Relaxed structures: TiS

Biaxial strain was applied to TiS in the (0001) plane. Positive strain is tensile. The atoms and the rest of the lattice relaxed, so that the only stress is the imposed one.

TiS (P63/mmc), relaxed in LDA (our DFT code):
{"group": "P6_3/mmc", "cell": {"a": 3.183, "c": 6.348}, "sites": [["S", "2c", "1/3", "2/3", 0.25], ["Ti", "2a", 0, 0, 0]]}

TiS (P63/mmc), +0.75% biaxial strain in the (0001) plane, relaxed in LDA (our DFT code):
{"group": "P6_3/mmc", "cell": {"a": 3.207, "c": 6.315}, "sites": [["S", "2c", "1/3", "2/3", 0.25], ["Ti", "2a", 0, 0, 0]]}

TiS (P63/mmc), +0.75% biaxial strain in the (0001) plane, relaxed in r2SCAN (our DFT code):
{"group": "P6_3/mmc", "cell": {"a": 3.292, "c": 6.381}, "sites": [["S", "2c", "1/3", "2/3", 0.25], ["Ti", "2a", 0, 0, 0]]}

TiS (P63/mmc), +0.75% biaxial strain in the (0001) plane, relaxed in PBE (CP2K):
{"group": "P6_3/mmc", "cell": {"a": 3.285, "c": 6.433}, "sites": [["S", "2c", "1/3", "2/3", 0.25], ["Ti", "2a", 0, 0, 0]]}

TiS (P63/mmc), +1.5% biaxial strain in the (0001) plane, relaxed in LDA (our DFT code):
{"group": "P6_3/mmc", "cell": {"a": 3.231, "c": 6.282}, "sites": [["S", "2c", "1/3", "2/3", 0.25], ["Ti", "2a", 0, 0, 0]]}

TiS (P63/mmc), +1.5% biaxial strain in the (0001) plane, relaxed in r2SCAN (our DFT code):
{"group": "P6_3/mmc", "cell": {"a": 3.317, "c": 6.346}, "sites": [["S", "2c", "1/3", "2/3", 0.25], ["Ti", "2a", 0, 0, 0]]}

TiS (P63/mmc), +1.5% biaxial strain in the (0001) plane, relaxed in PBE (CP2K):
{"group": "P6_3/mmc", "cell": {"a": 3.309, "c": 6.4}, "sites": [["S", "2c", "1/3", "2/3", 0.25], ["Ti", "2a", 0, 0, 0]]}

TiS (P63/mmc), +2.25% biaxial strain in the (0001) plane, relaxed in LDA (our DFT code):
{"group": "P6_3/mmc", "cell": {"a": 3.255, "c": 6.247}, "sites": [["S", "2c", "1/3", "2/3", 0.25], ["Ti", "2a", 0, 0, 0]]}

TiS (P63/mmc), +2.25% biaxial strain in the (0001) plane, relaxed in PBEsol (VASP):
{"group": "P6_3/mmc", "cell": {"a": 3.279, "c": 6.314}, "sites": [["S", "2c", "1/3", "2/3", 0.25], ["Ti", "2a", 0, 0, 0]]}

TiS (P63/mmc), +2.25% biaxial strain in the (0001) plane, relaxed in r2SCAN (our DFT code):
{"group": "P6_3/mmc", "cell": {"a": 3.341, "c": 6.308}, "sites": [["S", "2c", "1/3", "2/3", 0.25], ["Ti", "2a", 0, 0, 0]]}

TiS (P63/mmc), +2.25% biaxial strain in the (0001) plane, relaxed in PBE (CP2K):
{"group": "P6_3/mmc", "cell": {"a": 3.334, "c": 6.365}, "sites": [["S", "2c", "1/3", "2/3", 0.25], ["Ti", "2a", 0, 0, 0]]}

TiS (P63/mmc), +2.25% biaxial strain in the (0001) plane, other dimensions held, relaxed in LDA (our DFT code):
{"group": "P6_3/mmc", "cell": {"a": 3.255, "c": 6.348}, "sites": [["S", "2c", "1/3", "2/3", 0.25], ["Ti", "2a", 0, 0, 0]]}

TiS (P63/mmc), +2.25% biaxial strain in the (0001) plane, other dimensions held, relaxed in r2SCAN (our DFT code):
{"group": "P6_3/mmc", "cell": {"a": 3.341, "c": 6.414}, "sites": [["S", "2c", "1/3", "2/3", 0.25], ["Ti", "2a", 0, 0, 0]]}

TiS (P63/mmc), +2.25% biaxial strain in the (0001) plane, other dimensions held, relaxed in PBE (CP2K):
{"group": "P6_3/mmc", "cell": {"a": 3.334, "c": 6.466}, "sites": [["S", "2c", "1/3", "2/3", 0.25], ["Ti", "2a", 0, 0, 0]]}
